Computed properties of Ti6GaSi (Pm-3)

This crystal was modelled from Nb6GaSi (Pm-3) by replacing Nb by Ti.

PBEsol: plane-wave DFT, gave the structure
HSE06: hybrid DFT, relaxed for itself
PET-OMat-S: machine-learned potential, relaxed for itself
r2SCAN: meta-GGA DFT, relaxed for itself

Computing times, on virtual CPUs of a shared AMD EPYC server
Method | k-points | One run
PBEsol | 8×8×8 | 20 s on 1 CPU
r2SCAN | 8×8×8 | 35 s on 1 CPU
HISS | 7×7×7 | 46 s on 6 CPUs
HSE06 | 7×7×7 | 43 s on 6 CPUs
PET-OMat-S | n/a | under 1 s on 1 CPU
PBEsol+DMFT (w2dynamics) | 10×10×10 | not given
One run is the wall time to compute the 8-atom cell from scratch, at fixed geometry with those k-points, plus any analysis of its bands, orbitals and charges, which differs between methods. DMFT's k-points and times are for primitive cells, which can have fewer atoms, and one run covers its bands and all the iterations of its loop.

HSE06 tends to make a metal's bands too wide and its moments too large, so a GGA is often nearer to measurement. The density of states is a broadened average over interpolated bands, and can be 20% or more from the value at the Fermi level itself.

{"space_group": "Pm-3 (No. 200)", "abc_angstrom": [4.973, 4.973, 4.973], "angles": [90, 90, 90], "sites": [["Si", "1b", 0.5, 0.5, 0.5], ["Ga", "1a", 0, 0, 0], ["Ti", "6f", 0, 0.5, 0.2511]]}

Formation energy (eV/atom): PBEsol gives −0.426, HSE06 gives −0.351, PET-OMat-S gives −0.378, r2SCAN gives −0.397
Volume per atom (Å³): PBEsol gives 15.38, HSE06 gives 15.82, PET-OMat-S gives 15.93, r2SCAN gives 15.82
Bulk modulus (GPa): PBEsol gives 133, PET-OMat-S gives 115
Density of states at E_F (states/eV per atom): PBEsol gives 1.37, HSE06 gives 1.06, r2SCAN gives 1.31
Shear modulus (GPa): PBEsol gives 63, PET-OMat-S gives 53
Debye temperature from elasticity (K): PBEsol gives 465, PET-OMat-S gives 430
Highest phonon at Γ (cm⁻¹): PBEsol gives 325, HSE06 gives 378, PET-OMat-S gives 315

It has no band gap in PBEsol, and the states at the Fermi level are mainly Ti d. It has none in HISS or HSE06 either. Dynamical mean-field theory (PBEsol+DMFT in w2dynamics; U = 3.7 eV and J = 0.57 eV on Ti d) describes the paramagnet at 600 K. Such results depend on U and J. The paramagnet is a Fermi liquid. It has a mass enhancement of 1.3 and no large unscreened d moment.

At 0 K, PBEsol finds no imaginary vibration in a supercell of 64 atoms.